Relaxed structures: PdSb2

Films of PdSb2 with (001) faces were cut to different thicknesses. Each has the bulk's composition, and bare surfaces. The in-plane lattice was held at the bulk's, and all atoms relaxed.

The (001) surface of PdSb2 (C2/c), 6.0 Å film, relaxed in PBEsol (VASP):
6
Lattice="4.9631 -0.0001 0 -0.3464 4.951 0 0 0 17.9461" pbc="T T F"
Sb 1.734 1.943 6.644
Pd 4.17 2.959 7.698
Sb 1.536 4.359 8.23
Sb 4.673 1.433 9.717
Pd 3.093 3.963 10.248
Sb 2.25 1.462 11.303

The (001) surface of PdSb2 (C2/c), 9.0 Å film, relaxed in PBEsol (VASP):
9
Lattice="4.9631 -0.0001 0 -0.3464 4.951 0 0 0 20.9462" pbc="T T F"
Sb 1.81 2.137 6.777
Pd 4.012 3.289 7.858
Sb 1.42 4.588 8.33
Sb 4.41 1.494 9.616
Pd 2.926 4.214 10.473
Sb 1.788 1.983 11.33
Sb 4.431 3.84 12.616
Pd 2.185 0.188 13.089
Sb 4.387 1.34 14.169

The (001) surface of PdSb2 (C2/c), 12.0 Å film, relaxed in PBEsol (VASP):
12
Lattice="4.9631 -0.0001 0 -0.3464 4.951 0 0 0 23.9463" pbc="T T F"
Sb 1.766 2.116 6.792
Pd 4.222 2.939 7.686
Sb 1.267 4.574 8.404
Sb 4.358 1.409 9.761
Pd 3.124 3.911 10.176
Sb 1.558 2.252 11.526
Sb 4.52 4.118 12.421
Pd 1.45 0.845 13.77
Sb 3.83 1.901 14.185
Sb 1.894 3.989 15.542
Pd 0.403 1.872 16.26
Sb 4.37 4.315 17.154

The (001) surface of PdSb2 (C2/c), 15.0 Å film, relaxed in PBEsol (VASP):
15
Lattice="4.9631 -0.0001 0 -0.3464 4.951 0 0 0 26.9463" pbc="T T F"
Sb 1.694 2.135 6.787
Pd 4.125 3.023 7.701
Sb 1.269 4.575 8.394
Sb 4.284 1.434 9.7
Pd 3.045 3.971 10.272
Sb 1.433 2.295 11.486
Sb 4.442 4.166 12.51
Pd 1.765 0.668 13.473
Sb 3.705 2.121 14.436
Sb 1.752 3.992 15.46
Pd 0.139 2.316 16.675
Sb 3.864 4.853 17.246
Sb 1.915 1.711 18.553
Pd 4.023 3.264 19.246
Sb 1.491 4.152 20.159
